Hg3S2Se (Cm)

Hg3S2Se was built from Cd3S2Se (Imm2; itself made from CdS by substitution) by replacing Cd by Hg, then rearranging the S and Se atoms into a pattern of space group Cm.

Our DFT code relaxed the cell in PBEsol, with our DFT code's soft PAW datasets, plane waves to 420 eV, Gaussian smearing of 0.02 eV. That geometry also served for the hybrid HSE06 (our DFT code). A copy was also relaxed with the machine-learned potential MACE-MPA-0.

Computing times, on virtual CPUs of a shared Intel Xeon (Granite Rapids) server
Method | k-points | One run
PBEsol (our DFT code) | 4×5×5 | 3.6 min on 2 CPUs
r2SCAN (our DFT code) | 4×5×5 | 3.7 min on 1 CPU
HSE06 (our DFT code) | 2×3×3 | 7.5 min on 2 CPUs
MACE-MPA-0 | n/a | under 1 s on 1 CPU
One run is the wall time to compute the 12-atom cell from scratch, at fixed geometry with those k-points, plus any analysis of its bands, orbitals and charges, which differs between methods.

Spin-orbit coupling is left out of the properties listed below, though the crystal holds Hg. The formation energy's elemental references include the S8 molecule.

Band gap (eV): PBEsol gives 0.00, HSE06 gives 0.16
Formation energy (eV/atom): PBEsol gives −0.199, MACE-MPA-0 gives −0.161
Volume per atom (Å³): PBEsol gives 26.47, MACE-MPA-0 gives 28.39
Bulk modulus (GPa): MACE-MPA-0 gives 45

It has no band gap in PBEsol. Local-orbital revPBE in the program SIESTA disagrees on the formation energy, giving −0.329 eV/atom.

At 0 K, MACE-MPA-0 finds no imaginary vibration at the zone centre.

data_Hg3S2Se
_symmetry_space_group_name_H-M 'Cm'
_symmetry_Int_Tables_number 8
_cell_length_a 7.296
_cell_length_b 12.639
_cell_length_c 7.307
_cell_angle_alpha 90
_cell_angle_beta 109.46
_cell_angle_gamma 90
loop_
_atom_site_label
_atom_site_fract_x
_atom_site_fract_y
_atom_site_fract_z
S1 0.793 0 0.8719
S2 0.2941 0 0.3751
S3 0.2936 0.3351 0.3763
Se1 0.2922 0.1677 0.873
Hg1 0.667 0 0.5006
Hg2 0.162 0 0.0058
Hg3 0.1749 0.3395 0.0081
Hg4 0.1656 0.1672 0.4883